Relaxed structures: BaFe2Al9

One point defect at a time was put into BaFe2Al9: Al vacancy (10-fold site); Fe vacancy; B interstitial. The perfect cell has 24 atoms. Its lattice was held, and the atoms relaxed.

A neutral Al vacancy (10-fold site) in BaFe2Al9 (P6/mmm), 24-atom cell, relaxed in r2SCAN (VASP):
{"group": "Amm2", "cell": {"a": 7.909, "b": 7.924, "c": 13.726}, "sites": [["Al", "2a", 0, 0, 0.2172], ["Al", "2a", 0, 0, 0.7832], ["Al", "2b", 0.5, 0, 0.2191], ["Al", "4c", 0.2426, 0, 0.4991], ["Al", "4d", 0, 0.1716, 0.6095], ["Al", "4d", 0, 0.1729, 0.3896], ["Al", "4e", 0.5, 0.1645, 0.3942], ["Al", "4e", 0.5, 0.1716, 0.6104], ["Al", "8f", 0.2469, 0.2496, 0.7496], ["Ba", "4c", 0.2484, 0, 0.9995], ["Fe", "4c", 0.2534, 0, 0.3329], ["Fe", "4c", 0.2541, 0, 0.664]]}

A neutral B interstitial in BaFe2Al9 (P6/mmm), 24-atom cell, relaxed in r2SCAN (VASP):
{"group": "P-6m2", "cell": {"a": 7.924, "c": 7.909}, "sites": [["Al", "3j", 0.1139, 0.2278, 0], ["Al", "3j", 0.5514, 0.1028, 0], ["Al", "3k", 0.1161, 0.2323, 0.5], ["Al", "3k", 0.5184, 0.0368, 0.5], ["Al", "6n", 0.332, 0.166, 0.2488], ["B", "1f", "2/3", "1/3", 0.5], ["Ba", "2h", "1/3", "2/3", 0.2346], ["Fe", "2g", 0, 0, 0.2516], ["Fe", "2i", "2/3", "1/3", 0.2658]]}

A neutral B interstitial in BaFe2Al9 (P6/mmm), 24-atom cell, relaxed in PBEsol (VASP):
{"group": "P-6m2", "cell": {"a": 7.932, "c": 7.817}, "sites": [["Al", "3j", 0.2168, 0.4335, 0], ["Al", "3j", 0.4363, 0.2181, 0], ["Al", "3k", 0.1842, 0.3684, 0.5], ["Al", "3k", 0.432, 0.216, 0.5], ["Al", "6n", 0.5004, 0.0007, 0.2501], ["B", "1d", "1/3", "2/3", 0.5], ["Ba", "2g", 0, 0, 0.2343], ["Fe", "2h", "1/3", "2/3", 0.2637], ["Fe", "2i", "2/3", "1/3", 0.252]]}
